Relaxed structures: Ag5Au2

Biaxial strain was applied to Ag5Au2 in the (100) plane. Positive strain is tensile. Indices refer to the conventional cell of the ordered crystal (I4/mmm). On the cubic axes of the simpler crystal in which Au and Ag aren't told apart, (100) is of the type {110}. The atoms and the rest of the lattice relaxed, so that the only stress is the imposed one.

Ag5Au2 (I4/mmm), relaxed in r2SCAN:
{"group": "I4/mmm", "cell": {"a": 2.882, "c": 29.225}, "sites": [["Ag", "2a", 0, 0, 0], ["Ag", "4e", 0, 0, 0.1421], ["Ag", "4e", 0, 0, 0.4289], ["Au", "4e", 0, 0, 0.2866]]}

Ag5Au2 (I4/mmm), relaxed in PBEsol:
{"group": "I4/mmm", "cell": {"a": 2.858, "c": 28.676}, "sites": [["Ag", "2a", 0, 0, 0], ["Ag", "4e", 0, 0, 0.1421], ["Ag", "4e", 0, 0, 0.429], ["Au", "4e", 0, 0, 0.2865]]}

Ag5Au2 (I4/mmm), relaxed in r2SCAN+D3(BJ):
{"group": "I4/mmm", "cell": {"a": 2.863, "c": 28.95}, "sites": [["Ag", "2a", 0, 0, 0], ["Ag", "4e", 0, 0, 0.1419], ["Ag", "4e", 0, 0, 0.429], ["Au", "4e", 0, 0, 0.2867]]}

Ag5Au2 (I4/mmm), relaxed in HSE06:
{"group": "I4/mmm", "cell": {"a": 2.91, "c": 29.166}, "sites": [["Ag", "2a", 0, 0, 0], ["Ag", "4e", 0, 0, 0.1435], ["Ag", "4e", 0, 0, 0.4282], ["Au", "4e", 0, 0, 0.2858]]}

Ag5Au2 (I4/mmm), -2% biaxial strain in the (100) plane, relaxed in r2SCAN:
{"group": "Immm", "cell": {"a": 2.825, "b": 2.943, "c": 28.634}, "sites": [["Ag", "2b", 0, 0.5, 0.5], ["Ag", "4j", 0, 0.5, 0.0709], ["Ag", "4j", 0, 0.5, 0.3581], ["Au", "4j", 0, 0.5, 0.2133]]}

Ag5Au2 (I4/mmm), -2% biaxial strain in the (100) plane, relaxed in PBEsol:
{"group": "Immm", "cell": {"a": 2.801, "b": 2.92, "c": 28.097}, "sites": [["Ag", "2a", 0, 0, 0], ["Ag", "4i", 0, 0, 0.1418], ["Ag", "4i", 0, 0, 0.4291], ["Au", "4i", 0, 0, 0.2866]]}

Ag5Au2 (I4/mmm), -2% biaxial strain in the (100) plane, relaxed in HSE06:
{"group": "Immm", "cell": {"a": 2.852, "b": 2.958, "c": 28.581}, "sites": [["Ag", "2b", 0, 0.5, 0.5], ["Ag", "4j", 0, 0.5, 0.0716], ["Ag", "4j", 0, 0.5, 0.357], ["Au", "4j", 0, 0.5, 0.214]]}

Ag5Au2 (I4/mmm), -1% biaxial strain in the (100) plane, relaxed in r2SCAN:
{"group": "Immm", "cell": {"a": 2.854, "b": 2.909, "c": 28.927}, "sites": [["Ag", "2b", 0, 0.5, 0.5], ["Ag", "4j", 0, 0.5, 0.071], ["Ag", "4j", 0, 0.5, 0.358], ["Au", "4j", 0, 0.5, 0.2133]]}

Ag5Au2 (I4/mmm), -1% biaxial strain in the (100) plane, relaxed in PBEsol:
{"group": "Immm", "cell": {"a": 2.83, "b": 2.886, "c": 28.383}, "sites": [["Ag", "2a", 0, 0, 0], ["Ag", "4i", 0, 0, 0.142], ["Ag", "4i", 0, 0, 0.429], ["Au", "4i", 0, 0, 0.2866]]}

Ag5Au2 (I4/mmm), -1% biaxial strain in the (100) plane, relaxed in HSE06:
{"group": "Immm", "cell": {"a": 2.881, "b": 2.932, "c": 28.873}, "sites": [["Ag", "2a", 0, 0, 0], ["Ag", "4i", 0, 0, 0.1432], ["Ag", "4i", 0, 0, 0.4283], ["Au", "4i", 0, 0, 0.2859]]}

Ag5Au2 (I4/mmm), +1% biaxial strain in the (100) plane, relaxed in r2SCAN:
{"group": "Immm", "cell": {"a": 2.86, "b": 2.911, "c": 29.511}, "sites": [["Ag", "2a", 0, 0, 0], ["Ag", "4i", 0, 0, 0.1423], ["Ag", "4i", 0, 0, 0.4288], ["Au", "4i", 0, 0, 0.2866]]}

Ag5Au2 (I4/mmm), +1% biaxial strain in the (100) plane, relaxed in PBEsol:
{"group": "Immm", "cell": {"a": 2.835, "b": 2.887, "c": 28.957}, "sites": [["Ag", "2a", 0, 0, 0], ["Ag", "4i", 0, 0, 0.1422], ["Ag", "4i", 0, 0, 0.4289], ["Au", "4i", 0, 0, 0.2864]]}

Ag5Au2 (I4/mmm), +1% biaxial strain in the (100) plane, relaxed in HSE06:
{"group": "Immm", "cell": {"a": 2.89, "b": 2.939, "c": 29.456}, "sites": [["Ag", "2a", 0, 0, 0], ["Ag", "4i", 0, 0, 0.1437], ["Ag", "4i", 0, 0, 0.4281], ["Au", "4i", 0, 0, 0.2856]]}

Ag5Au2 (I4/mmm), +2% biaxial strain in the (100) plane, relaxed in r2SCAN:
{"group": "Immm", "cell": {"a": 2.84, "b": 2.94, "c": 29.803}, "sites": [["Ag", "2a", 0, 0, 0], ["Ag", "4i", 0, 0, 0.1425], ["Ag", "4i", 0, 0, 0.4287], ["Au", "4i", 0, 0, 0.2865]]}

Ag5Au2 (I4/mmm), +2% biaxial strain in the (100) plane, relaxed in PBEsol:
{"group": "Immm", "cell": {"a": 2.814, "b": 2.916, "c": 29.243}, "sites": [["Ag", "2a", 0, 0, 0], ["Ag", "4i", 0, 0, 0.1424], ["Ag", "4i", 0, 0, 0.4288], ["Au", "4i", 0, 0, 0.2864]]}

Ag5Au2 (I4/mmm), +2% biaxial strain in the (100) plane, other dimensions held, relaxed in r2SCAN:
{"group": "Immm", "cell": {"a": 2.883, "b": 2.94, "c": 29.803}, "sites": [["Ag", "2a", 0, 0, 0], ["Ag", "4i", 0, 0, 0.1427], ["Ag", "4i", 0, 0, 0.4286], ["Au", "4i", 0, 0, 0.2864]]}

Ag5Au2 (I4/mmm), +2% biaxial strain in the (100) plane, other dimensions held, relaxed in PBEsol:
{"group": "Immm", "cell": {"a": 2.859, "b": 2.916, "c": 29.243}, "sites": [["Ag", "2a", 0, 0, 0], ["Ag", "4i", 0, 0, 0.1426], ["Ag", "4i", 0, 0, 0.4287], ["Au", "4i", 0, 0, 0.2863]]}

Ag5Au2 (I4/mmm), +2% biaxial strain in the (100) plane, other dimensions held, relaxed in HSE06:
{"group": "Immm", "cell": {"a": 2.91, "b": 2.968, "c": 29.748}, "sites": [["Ag", "2b", 0, 0.5, 0.5], ["Ag", "4j", 0, 0.5, 0.0722], ["Ag", "4j", 0, 0.5, 0.3557], ["Au", "4j", 0, 0.5, 0.2146]]}
